Zr2Cu2GeSiP2 (P-4m2)

Zr2Cu2GeSiP2 was derived from Zr2Cu2GeSiAs2 (P-4m2) by replacing As by P.

Our DFT code relaxed the cell in r2SCAN, with our DFT code's soft PAW datasets, plane waves to 500 eV, Gaussian smearing of 0.1 eV. A copy was also relaxed with PBEsol (our DFT code).

Computing times, on virtual CPUs of a shared Intel Xeon server
Method | k-points | One run
r2SCAN (our DFT code) | 10×10×4 | 2.7 min on 1 CPU
PBEsol (our DFT code) | 10×10×4 | 1.9 min on 1 CPU
OFR2 (VASP) | 10×10×4 | not given
r2SCAN+D3(BJ) (our DFT code) | 10×10×4 | 74 s on 1 CPU
HSE06 (our DFT code) | 8×8×3 | 98 s on 4 CPUs
MN12-SX (VASP) | 8×8×4 | not given
One run is the wall time to compute the 8-atom cell from scratch, at fixed geometry with those k-points, plus any analysis of its bands, orbitals and charges, which differs between methods. MN12-SX (VASP) takes its exact exchange from every second k-point along each axis.

The formation energy's elemental references include orthorhombic P. The resistivity is only the part that phonons cause in a perfect, ordered crystal, by the Boltzmann equation with harmonic phonons and no thermal expansion. In tests, half of 74 compounds measured 1.1 to 2 times r2SCAN's value, or 1.2 to 2.1 times PBEsol's, in part from their defects. A quarter measured more, carbides often several times as much, and a few about a third less than was computed. The mean over directions is the inverse of the mean conductivity, and is near a polycrystal's value.

The crystal is tetragonal, P-4m2 (No. 115), with a = 3.606 Å, c = 9.504 Å. Its sites are Si 1d (0, 0, 1/2); Cu 1a (0, 0, 0), 1b (1/2, 1/2, 0); Ge 1c (1/2, 1/2, 1/2); P 2g (1/2, 0, 0.168); Zr 2g (0, 1/2, 0.269).

Property | r2SCAN | PBEsol
Formation energy (eV/atom) | −0.773 | −0.800
Volume per atom (Å³) | 15.44 | 15.03
Resistivity from phonons at 300 K (mean over directions), in μΩ cm | 16.2 | 15.9
Bulk modulus (GPa) | n/a | 149

It has no band gap in r2SCAN. It has none in MN12-SX either.

At 0 K, r2SCAN finds no imaginary vibration in a supercell of 256 atoms.